Trigonal BiIn2GaS6 from first principles

This crystal was modelled from ScIn2GaO6 (R3; itself made from In2O3 by substitution) by replacing Sc by Bi, then replacing O by S.

How was it computed?
Quantum ESPRESSO relaxed the cell in PBE, with SPMS 1.0 norm-conserving PBE pseudopotentials, cutoffs of 80 Ry for the orbitals and 320 Ry for the density, and Gaussian smearing of 0.02 eV. That geometry also served for the hybrid HSE06@PBE (GPAW). A copy was also relaxed with the machine-learned potential SevenNet-0.

Computing times, on virtual CPUs of a shared server
Method | k-points | One run
PBE (Quantum ESPRESSO) | 5×5×5 | 2.8 min on 8 CPUs
mBJ (VASP) | 5×5×5 | not given
HSE06@PBE (GPAW) | 3×3×3 | not given
SevenNet-0 | n/a | under 1 s on 1 CPU
One run is the wall time to compute the 10-atom cell from scratch, at fixed geometry with those k-points, plus any analysis of its bands, orbitals and charges, which differs between methods.

Spin-orbit coupling is left out of the properties listed below, though the crystal holds Bi. The formation energy's elemental references include the S8 molecule.

Where are the atoms?
{"space_group": "R3 (No. 146, hexagonal axes)", "abc_angstrom": [6.668, 6.668, 18.03], "angles": [90, 90, 120], "sites": [["S", "9b", 0.2918, 0.2737, 0.2455], ["S", "9b", 0.3396, 0.0246, 0.0865], ["Bi", "3a", 0, 0, 0.643], ["Ga", "3a", 0, 0, 0.1529], ["In", "3a", 0, 0, 0.3594], ["In", "3a", 0, 0, 0.8486]]}

What does the calculation predict?
Band gap (eV): PBE gives 1.11, HSE06@PBE gives 1.62
Formation energy (eV/atom): PBE gives −0.443, SevenNet-0 gives −0.439
Volume per atom (Å³): PBE gives 23.14, SevenNet-0 gives 22.95
Bulk modulus (GPa): SevenNet-0 gives 67

In PBE the gap is indirect; the valence edge is mainly S p; the conduction edge is mainly S p and In s.

What is known of its stability?
At 0 K, SevenNet-0 finds no imaginary vibration in a supercell of 80 atoms.